Relaxed structures: Co3NiSi8

In Co3NiSi8, one Co atom in 6 was replaced by Al or Cu. All runs used one cell of 24 atoms, in which the atoms and the lattice relaxed.

Al substituting for Co in Co3NiSi8 (Pm-3m), 1 in 6, relaxed in PBEsol (Quantum ESPRESSO):
{"group": "I4/mmm", "cell": {"a": 7.659, "c": 10.701}, "sites": [["Al", "2b", 0, 0, 0.5], ["Co", "2a", 0, 0, 0], ["Co", "8f", 0.25, 0.25, 0.25], ["Ni", "4c", 0, 0.5, 0], ["Si", "16n", 0, 0.2442, 0.124], ["Si", "16n", 0, 0.2654, 0.3661]]}
